Computed properties of Ag2Sc2S3Se (C2)

Ag2Sc2S3Se was built from Ag2Tl2S3Se (C2) by replacing Tl by Sc.

How was it computed?
Our DFT code relaxed the cell in r2SCAN, with our DFT code's soft PAW datasets, plane waves to 500 eV, Gaussian smearing of 0.02 eV. That geometry also served for G0W0@HSE06 (VASP). A copy was also relaxed with PBEsol (our DFT code).

Computing times, on virtual CPUs of a shared AMD EPYC server
Method | k-points | One run
r2SCAN (our DFT code) | 5×5×5 | 1.7 min on 1 CPU
PBEsol (our DFT code) | 5×5×5 | 62 s on 1 CPU
TPSS (VASP) | 5×5×5 | not given
TPSSh (VASP) | 3×3×3 | not given
HSE06 (VASP) | 3×3×3 | not given
G0W0@HSE06 (VASP) | 3×3×2 | not given
evGW0@r2SCAN (VASP) | 3×3×2 | not given
One run is the wall time to compute the 8-atom cell from scratch, at fixed geometry with those k-points, plus any analysis of its bands, orbitals and charges, which differs between methods.

The G0W0@HSE06 k-mesh misses a band edge, which was reached by a step of 0.09 eV along the r2SCAN bands. The formation energy's elemental references include the S8 molecule.

Where are the atoms?
{"space_group": "C2 (No. 5)", "abc_angstrom": [13.072, 5.862, 5.821], "angles": [90, 116.31, 90], "sites": [["S", "2b", 0, 0.7737, 0.5], ["S", "4c", 0.2507, 0.2528, 0.7315], ["Se", "2a", 0, 0.2462, 0], ["Ag", "4c", 0.3688, 0.0158, 0.1338], ["Sc", "4c", 0.3722, 0.4986, 0.6159]]}

What does the calculation predict?
Property | Method and value
Band gap (eV) | r2SCAN gives 1.98, G0W0@HSE06 gives 3.26, PBEsol gives 1.57
Formation energy (eV/atom) | r2SCAN gives −1.277, PBEsol gives −1.070
Volume per atom (Å³) | r2SCAN gives 24.99, PBEsol gives 23.99
Bulk modulus (GPa) | PBEsol gives 61

In r2SCAN the gap is indirect; the valence edge is mainly S p and Ag d; the conduction edge is mainly Sc d. The self-consistent evGW0@r2SCAN in the program VASP gives a band gap of 3.35 eV.

What is known of its stability?
At 0 K, r2SCAN finds no imaginary vibration at the zone centre, though PBEsol finds a vibration that is very soft or unstable.